Relaxed structures: Fe6Ga2C

The amount of Zn in Fe6Ga2C was varied, by putting it in place of one Ga atom in cells of 36 and 18 atoms. In each cell the atoms and the lattice relaxed.

Fe6Ga2C (P4/mmm), spin-polarized, relaxed in PBEsol (VASP):
{"group": "P4/mmm", "cell": {"a": 3.742, "c": 6.964}, "sites": [["C", "1c", 0.5, 0.5, 0], ["Fe", "2e", 0, 0.5, 0.5], ["Fe", "2f", 0, 0.5, 0], ["Fe", "2h", 0.5, 0.5, 0.2725], ["Ga", "2g", 0, 0, 0.2522]]}

Zn substituting for Ga in Fe6Ga2C (P4/mmm), 12.5% Zn, spin-polarized, relaxed in PBEsol (VASP):
{"group": "I4mm", "cell": {"a": 7.484, "c": 13.935}, "sites": [["C", "8c", 0.2497, 0.2497, 0.4992], ["Fe", "8c", 0.2495, 0.2495, 0.136], ["Fe", "8c", 0.2496, 0.2496, 0.8632], ["Fe", "8d", 0, 0.2496, 0.2504], ["Fe", "8d", 0, 0.2498, 0.0002], ["Fe", "8d", 0, 0.2498, 0.7495], ["Fe", "8d", 0, 0.2518, 0.501], ["Ga", "2a", 0, 0, 0.1268], ["Ga", "2a", 0, 0, 0.6256], ["Ga", "2a", 0, 0, 0.8735], ["Ga", "4b", 0, 0.5, 0.1267], ["Ga", "4b", 0, 0.5, 0.3736], ["Zn", "2a", 0, 0, 0.3752]]}

Zn substituting for Ga in Fe6Ga2C (P4/mmm), 25% Zn, spin-polarized, relaxed in PBEsol (VASP):
{"group": "I4mm", "cell": {"a": 5.293, "c": 13.931}, "sites": [["C", "4b", 0, 0.5, 0.4985], ["Fe", "4b", 0, 0.5, 0.136], ["Fe", "4b", 0, 0.5, 0.3625], ["Fe", "8c", 0.2486, 0.2486, 0.0011], ["Fe", "8c", 0.2499, 0.2499, 0.25], ["Ga", "2a", 0, 0, 0.1273], ["Ga", "2a", 0, 0, 0.626], ["Ga", "2a", 0, 0, 0.8737], ["Zn", "2a", 0, 0, 0.3747]]}
